Relaxed structures: Al4N3P

In Al4N3P, one P atom in 4 was replaced by Si, As or Sb. All runs used one cell of 32 atoms, in which the atoms and the lattice relaxed.

Al4N3P (Pm), relaxed in HSE06 (our DFT code):
{"group": "Pm", "cell": {"a": 5.286, "b": 3.273, "c": 5.749, "beta": 90.56}, "sites": [["Al", "1a", 0.5224, 0, 0.795], ["Al", "1a", 0.9341, 0, 0.1678], ["Al", "1b", 0.0169, 0.5, 0.6672], ["Al", "1b", 0.526, 0.5, 0.3747], ["N", "1a", 0.8848, 0, 0.8188], ["N", "1b", 0.3868, 0.5, 0.669], ["N", "1b", 0.8784, 0.5, 0.3493], ["P", "1a", 0.3707, 0, 0.1582]]}

Al4N3P (Pm), relaxed in PBEsol (VASP):
{"group": "Pm", "cell": {"a": 5.291, "b": 3.279, "c": 5.759, "beta": 90.63}, "sites": [["Al", "1a", 0.5228, 0, 0.7944], ["Al", "1a", 0.9321, 0, 0.1677], ["Al", "1b", 0.0175, 0.5, 0.6675], ["Al", "1b", 0.5258, 0.5, 0.3748], ["N", "1a", 0.8857, 0, 0.8187], ["N", "1b", 0.3865, 0.5, 0.6698], ["N", "1b", 0.8796, 0.5, 0.3497], ["P", "1a", 0.3701, 0, 0.1574]]}

Al4N3P (Pm), relaxed in r2SCAN+D3(BJ)-ATM (our DFT code):
{"group": "Pm", "cell": {"a": 5.275, "b": 3.269, "c": 5.742, "beta": 90.54}, "sites": [["Al", "1a", 0.5221, 0, 0.7952], ["Al", "1a", 0.9338, 0, 0.1677], ["Al", "1b", 0.0169, 0.5, 0.6672], ["Al", "1b", 0.5259, 0.5, 0.3745], ["N", "1a", 0.8849, 0, 0.8186], ["N", "1b", 0.3867, 0.5, 0.6691], ["N", "1b", 0.8787, 0.5, 0.3494], ["P", "1a", 0.3709, 0, 0.1583]]}

Si substituting for P in Al4N3P (Pm), 1 in 4, spin-polarized, relaxed in HSE06 (our DFT code):
32
Lattice="-5.3374 -0.0119 -5.8347 5.3986 0.0021 -5.8915 5.3598 -6.2698 -0.0337" pbc="T T T"
P 2.062 -2.779 -10.818
Al -0.401 -0.017 -10.715
N 4.657 -4.68 -9.688
Al 2.786 -4.607 -9.642
Al 2.982 -1.269 -9.384
N 2.107 -4.698 -7.941
Al 5.471 -4.691 -7.872
N 7.414 -4.637 -7.776
Al 0.115 -1.607 -7.84
N 2.05 -1.632 -7.792
Al -2.475 -0.013 -7.177
Al 2.842 -3.175 -7.091
Al 2.852 -0.021 -7.107
N -0.572 -0.017 -6.96
N -0.609 -3.163 -6.898
N 4.756 -3.134 -6.926
Si 1.901 -6.012 -5.124
Al 5.066 -6.273 -4.977
P 1.987 -3.592 -4.992
P 2.033 -0.075 -5.005
Al -0.333 -3.152 -4.889
Al 5.109 -3.127 -4.936
N 4.849 -4.684 -3.846
N -0.576 -1.574 -3.823
N 4.651 -1.618 -3.833
Al 2.787 -1.758 -3.736
Al 3.061 -4.943 -3.396
Al 5.513 -4.72 -1.959
Al 0.11 -1.565 -1.952
N 2.07 -1.588 -2.048
Al 2.802 -3.101 -1.172
N -0.62 -0.017 -1.015

Si substituting for P in Al4N3P (Pm), 1 in 4, spin-polarized, relaxed in PBEsol (VASP) (doubtful):
32
Lattice="-5.3379 -0.0118 -5.8262 5.4256 0.0013 -5.9071 5.3741 -6.2796 -0.0461" pbc="T T T"
P 2.087 -2.764 -10.838
Al -0.422 -0.017 -10.713
N 4.69 -4.68 -9.698
Al 2.811 -4.594 -9.647
Al 3.033 -1.282 -9.388
N 2.132 -4.705 -7.938
Al 5.505 -4.696 -7.892
N 7.45 -4.653 -7.8
Al 0.134 -1.61 -7.849
N 2.072 -1.63 -7.798
Al -2.463 -0.015 -7.166
Al 2.871 -3.177 -7.093
Al 2.865 -0.018 -7.109
N -0.552 -0.015 -6.957
N -0.591 -3.167 -6.902
N 4.789 -3.134 -6.942
Si 1.882 -6.071 -5.12
Al 5.096 -6.282 -4.996
P 2 -3.612 -5.003
Al 5.129 -3.129 -4.957
P 2.06 -0.066 -5.004
Al -0.322 -3.16 -4.901
N 4.886 -4.691 -3.868
N -0.549 -1.579 -3.831
N 4.667 -1.626 -3.84
Al 2.794 -1.778 -3.744
Al 3.084 -4.939 -3.419
Al 5.538 -4.721 -1.975
Al 0.124 -1.567 -1.957
N 2.077 -1.592 -2.049
Al 2.819 -3.109 -1.182
N -0.622 -0.007 -1.042

Si substituting for P in Al4N3P (Pm), 1 in 4, spin-polarized, relaxed in r2SCAN (our DFT code):
32
Lattice="-5.3449 -0.0114 -5.8448 5.4012 0.0023 -5.897 5.365 -6.2812 -0.0311" pbc="T T T"
P 2.064 -2.797 -10.83
Al -0.405 -0.016 -10.731
N 4.66 -4.689 -9.697
Al 2.787 -4.62 -9.652
Al 2.975 -1.272 -9.402
N 2.106 -4.706 -7.95
Al 5.472 -4.699 -7.878
Al 0.112 -1.609 -7.85
N 7.418 -4.645 -7.781
N 2.048 -1.634 -7.802
Al -2.484 -0.011 -7.184
Al 2.839 -3.18 -7.098
Al 2.852 -0.021 -7.116
N -0.576 -0.016 -6.972
N -0.612 -3.167 -6.908
N 4.757 -3.139 -6.933
Si 1.904 -6.022 -5.126
Al 5.066 -6.283 -4.979
P 1.988 -3.595 -4.995
P 2.034 -0.075 -5.011
Al -0.336 -3.158 -4.895
Al 5.115 -3.132 -4.939
N 4.852 -4.691 -3.847
N -0.58 -1.576 -3.827
N 4.655 -1.62 -3.837
Al 2.789 -1.758 -3.74
Al 3.06 -4.948 -3.401
Al 5.516 -4.727 -1.962
Al 0.108 -1.568 -1.958
N 2.071 -1.59 -2.049
Al 2.803 -3.105 -1.172
N -0.62 -0.016 -1.022

Si substituting for P in Al4N3P (Pm), 1 in 4, spin-polarized, relaxed in r2SCAN+D3(BJ)-ATM (our DFT code):
32
Lattice="-5.3281 -0.0118 -5.8292 5.3864 0.0022 -5.8833 5.349 -6.2624 -0.0323" pbc="T T T"
P 2.059 -2.784 -10.804
Al -0.405 -0.017 -10.704
N 4.648 -4.675 -9.674
Al 2.779 -4.605 -9.63
Al 2.97 -1.268 -9.376
N 2.101 -4.692 -7.93
Al 5.458 -4.685 -7.861
N 7.396 -4.631 -7.763
Al 0.113 -1.605 -7.832
N 2.043 -1.63 -7.782
Al -2.475 -0.012 -7.167
Al 2.833 -3.171 -7.079
Al 2.845 -0.021 -7.098
N -0.572 -0.016 -6.954
N -0.608 -3.158 -6.89
N 4.745 -3.13 -6.916
Si 1.901 -6.01 -5.113
Al 5.047 -6.264 -4.97
P 1.982 -3.586 -4.983
P 2.027 -0.073 -5
Al -0.335 -3.148 -4.884
Al 5.1 -3.123 -4.93
N 4.841 -4.677 -3.838
N -0.575 -1.573 -3.816
N 4.642 -1.616 -3.827
Al 2.779 -1.755 -3.734
Al 3.052 -4.933 -3.393
Al 5.501 -4.713 -1.959
Al 0.109 -1.563 -1.952
N 2.065 -1.586 -2.045
Al 2.796 -3.096 -1.169
N -0.616 -0.016 -1.018

As substituting for P in Al4N3P (Pm), 1 in 4, relaxed in HSE06 (our DFT code):
32
Lattice="-5.2661 0 -5.7385 5.3253 0 -5.7933 5.2957 -6.5644 -0.0274" pbc="T T T"
P 2.019 -3.277 -10.63
Al -0.37 0 -10.563
N 4.686 -4.916 -9.539
Al 2.822 -4.913 -9.391
Al 2.857 -1.668 -9.361
N 2.091 -4.922 -7.692
Al 5.428 -4.918 -7.718
N 7.385 -4.911 -7.703
N 2.089 -1.654 -7.675
Al 0.132 -1.646 -7.691
Al 2.806 -3.29 -6.955
Al -2.471 0 -6.973
Al 2.791 0 -6.973
N -0.572 -3.282 -6.805
N 4.723 -3.282 -6.832
N -0.559 0 -6.818
P 1.99 -3.287 -4.864
P 1.997 0 -4.866
Al -0.317 -3.286 -4.795
Al 4.978 -3.278 -4.822
As -3.332 0 -4.843
Al -0.326 0 -4.796
N 4.687 -4.917 -3.773
N 4.656 -1.648 -3.773
N -0.608 -1.647 -3.745
Al 2.827 -4.897 -3.595
Al 2.792 -1.652 -3.625
Al 5.399 -4.924 -1.942
Al 0.103 -1.64 -1.914
N 2.061 -1.643 -1.926
Al 2.777 -3.274 -1.189
N -0.621 0 -1.053

As substituting for P in Al4N3P (Pm), 1 in 4, relaxed in PBEsol (VASP):
32
Lattice="-5.2673 0 -5.7437 5.3337 0 -5.8052 5.3005 -6.5772 -0.0307" pbc="T T T"
P 2.025 -3.282 -10.652
Al -0.384 0 -10.579
N 4.701 -4.924 -9.553
Al 2.828 -4.92 -9.406
Al 2.866 -1.671 -9.377
N 2.096 -4.931 -7.7
Al 5.441 -4.927 -7.732
N 7.395 -4.92 -7.714
N 2.095 -1.658 -7.683
Al 0.14 -1.65 -7.701
Al 2.815 -3.297 -6.969
Al -2.465 0 -6.985
Al 2.798 0 -6.991
N -0.564 -3.289 -6.815
N 4.737 -3.288 -6.846
N -0.548 0 -6.828
P 1.991 -3.295 -4.877
As -3.341 0 -4.852
P 2.003 0 -4.878
Al -0.325 -3.292 -4.802
Al 4.976 -3.285 -4.833
Al -0.332 0 -4.803
N 4.702 -4.928 -3.78
N 4.668 -1.653 -3.778
N -0.598 -1.65 -3.749
Al 2.833 -4.906 -3.602
Al 2.795 -1.657 -3.632
Al 5.408 -4.935 -1.945
Al 0.108 -1.643 -1.915
N 2.063 -1.646 -1.925
Al 2.782 -3.28 -1.195
N -0.617 0 -1.056

As substituting for P in Al4N3P (Pm), 1 in 4, relaxed in r2SCAN (our DFT code):
32
Lattice="-5.2726 0 -5.7487 5.327 0 -5.7991 5.2998 -6.5722 -0.0252" pbc="T T T"
P 2.018 -3.282 -10.643
Al -0.372 0 -10.578
N 4.686 -4.922 -9.549
Al 2.821 -4.919 -9.404
Al 2.853 -1.669 -9.376
N 2.089 -4.928 -7.702
Al 5.428 -4.924 -7.727
N 7.387 -4.917 -7.712
N 2.088 -1.655 -7.687
Al 0.128 -1.648 -7.702
Al 2.804 -3.294 -6.962
Al -2.479 0 -6.98
Al 2.789 0 -6.979
N -0.577 -3.286 -6.815
N 4.723 -3.286 -6.84
N -0.564 0 -6.829
P 1.991 -3.291 -4.869
P 2 0 -4.87
Al -0.318 -3.29 -4.801
Al 4.982 -3.283 -4.826
As -3.334 0 -4.85
Al -0.326 0 -4.802
N 4.688 -4.923 -3.775
N 4.659 -1.651 -3.776
N -0.612 -1.649 -3.75
Al 2.826 -4.903 -3.602
Al 2.794 -1.654 -3.63
Al 5.401 -4.93 -1.943
Al 0.101 -1.642 -1.918
N 2.062 -1.645 -1.928
Al 2.776 -3.279 -1.188
N -0.622 0 -1.056

As substituting for P in Al4N3P (Pm), 1 in 4, relaxed in r2SCAN+D3(BJ)-ATM (our DFT code):
32
Lattice="-5.2555 0 -5.7325 5.3118 0 -5.7847 5.2836 -6.5554 -0.0261" pbc="T T T"
P 2.013 -3.273 -10.616
Al -0.373 0 -10.551
N 4.676 -4.909 -9.525
Al 2.814 -4.906 -9.379
Al 2.846 -1.665 -9.351
N 2.084 -4.915 -7.681
Al 5.414 -4.912 -7.707
N 7.366 -4.904 -7.692
N 2.083 -1.651 -7.665
Al 0.13 -1.644 -7.681
Al -2.47 0 -6.961
Al 2.782 0 -6.962
Al 2.797 -3.285 -6.944
N -0.572 -3.278 -6.797
N 4.711 -3.277 -6.823
N -0.559 0 -6.811
P 1.985 -3.282 -4.857
P 1.994 0 -4.859
Al -0.32 -3.281 -4.789
Al 4.964 -3.274 -4.815
As -3.325 0 -4.837
Al -0.328 0 -4.79
N 4.677 -4.911 -3.766
N 4.648 -1.646 -3.766
N -0.607 -1.644 -3.74
Al 2.818 -4.89 -3.593
Al 2.785 -1.65 -3.62
Al 5.386 -4.918 -1.939
Al 0.102 -1.638 -1.913
N 2.056 -1.64 -1.922
Al 2.768 -3.27 -1.186
N -0.619 0 -1.053

Sb substituting for P in Al4N3P (Pm), 1 in 4, relaxed in HSE06 (our DFT code):
32
Lattice="-5.29 0 -5.7771 5.3569 0 -5.839 5.3234 -6.6022 -0.031" pbc="T T T"
P 2.04 -3.276 -10.709
Al -0.556 0 -10.642
N 4.677 -4.921 -9.601
Al 2.814 -4.911 -9.472
Al 2.94 -1.738 -9.368
N 2.114 -4.947 -7.766
Al 5.469 -4.932 -7.792
Al 0.146 -1.67 -7.761
N 7.432 -4.905 -7.739
N 2.109 -1.697 -7.708
Al -2.419 0 -7.108
Al 2.781 0 -7.06
Al 2.836 -3.329 -6.989
N 4.758 -3.298 -6.878
N -0.514 0 -6.896
N -0.565 -3.304 -6.847
P 2.006 -3.326 -4.901
Al 5.023 -3.287 -4.857
Sb -3.414 0 -4.882
P 2.039 0 -4.908
Al -0.3 -3.316 -4.826
Al -0.331 0 -4.829
N 4.758 -4.931 -3.799
N -0.565 -1.671 -3.768
N 4.644 -1.681 -3.793
Al 2.78 -1.691 -3.664
Al 2.907 -4.865 -3.56
Al 5.438 -4.957 -1.95
N 2.081 -1.655 -1.958
Al 0.114 -1.645 -1.919
Al 2.802 -3.273 -1.181
N -0.666 0 -1.1

Sb substituting for P in Al4N3P (Pm), 1 in 4, relaxed in PBEsol (VASP):
32
Lattice="-5.2998 0 -5.7874 5.3738 0 -5.8559 5.3368 -6.6035 -0.0342" pbc="T T T"
P 2.047 -3.262 -10.742
Al -0.582 0 -10.667
N 4.697 -4.921 -9.623
Al 2.823 -4.903 -9.495
Al 2.964 -1.737 -9.383
N 2.122 -4.948 -7.781
Al 5.49 -4.931 -7.814
N 7.452 -4.905 -7.755
Al 0.154 -1.672 -7.78
N 2.115 -1.699 -7.721
Al -2.412 0 -7.133
Al 2.791 0 -7.084
Al 2.852 -3.331 -7.01
N -0.558 -3.305 -6.863
N 4.779 -3.298 -6.898
N -0.503 0 -6.912
P 2.01 -3.341 -4.92
Al 5.029 -3.287 -4.873
Sb -3.436 0 -4.899
P 2.048 0 -4.926
Al -0.308 -3.316 -4.839
Al -0.337 0 -4.844
N 4.785 -4.933 -3.81
N -0.552 -1.67 -3.776
N 4.66 -1.683 -3.802
Al 2.786 -1.7 -3.673
Al 2.927 -4.867 -3.561
Al 5.457 -4.959 -1.953
N 2.085 -1.656 -1.959
Al 0.12 -1.644 -1.919
Al 2.815 -3.273 -1.188
N -0.666 0 -1.103

Sb substituting for P in Al4N3P (Pm), 1 in 4, relaxed in r2SCAN (our DFT code):
32
Lattice="-5.2956 0 -5.7888 5.3582 0 -5.8469 5.3269 -6.6131 -0.0291" pbc="T T T"
P 2.039 -3.284 -10.726
Al -0.561 0 -10.66
N 4.679 -4.928 -9.615
Al 2.813 -4.919 -9.488
Al 2.936 -1.742 -9.385
N 2.113 -4.954 -7.779
Al 5.47 -4.94 -7.803
Al 0.143 -1.673 -7.774
N 7.434 -4.914 -7.75
N 2.107 -1.699 -7.721
Al -2.426 0 -7.12
Al 2.78 0 -7.068
Al 2.833 -3.333 -6.999
N -0.568 -3.309 -6.859
N 4.758 -3.304 -6.888
N -0.518 0 -6.912
P 2.008 -3.329 -4.908
Al 5.026 -3.293 -4.862
Sb -3.415 0 -4.891
P 2.042 0 -4.914
Al -0.301 -3.32 -4.833
Al -0.336 0 -4.836
N 4.759 -4.938 -3.802
N -0.568 -1.675 -3.773
N 4.647 -1.685 -3.797
Al 2.782 -1.694 -3.67
Al 2.905 -4.871 -3.567
Al 5.44 -4.965 -1.953
N 2.081 -1.659 -1.961
Al 0.113 -1.648 -1.924
Al 2.802 -3.28 -1.181
N -0.667 0 -1.105

Sb substituting for P in Al4N3P (Pm), 1 in 4, relaxed in r2SCAN+D3(BJ)-ATM (our DFT code):
32
Lattice="-5.2789 0 -5.7722 5.3435 0 -5.8321 5.3112 -6.5945 -0.03" pbc="T T T"
P 2.034 -3.273 -10.698
Al -0.563 0 -10.632
N 4.668 -4.914 -9.589
Al 2.806 -4.905 -9.463
Al 2.931 -1.737 -9.359
N 2.108 -4.941 -7.757
Al 5.456 -4.925 -7.783
Al 0.144 -1.669 -7.753
N 7.413 -4.9 -7.729
N 2.102 -1.695 -7.699
Al -2.416 0 -7.101
Al 2.772 0 -7.051
Al 2.827 -3.324 -6.98
N 4.747 -3.294 -6.871
N -0.513 0 -6.892
N -0.564 -3.3 -6.841
P 2.002 -3.321 -4.896
Al 5.009 -3.284 -4.851
Sb -3.407 0 -4.878
P 2.036 0 -4.903
Al -0.302 -3.311 -4.821
Al -0.337 0 -4.825
N 4.749 -4.924 -3.792
N -0.562 -1.67 -3.762
N 4.635 -1.68 -3.787
Al 2.773 -1.69 -3.661
Al 2.899 -4.858 -3.557
N 2.076 -1.654 -1.955
Al 5.425 -4.951 -1.948
Al 0.114 -1.643 -1.918
Al 2.795 -3.27 -1.178
N -0.664 0 -1.102
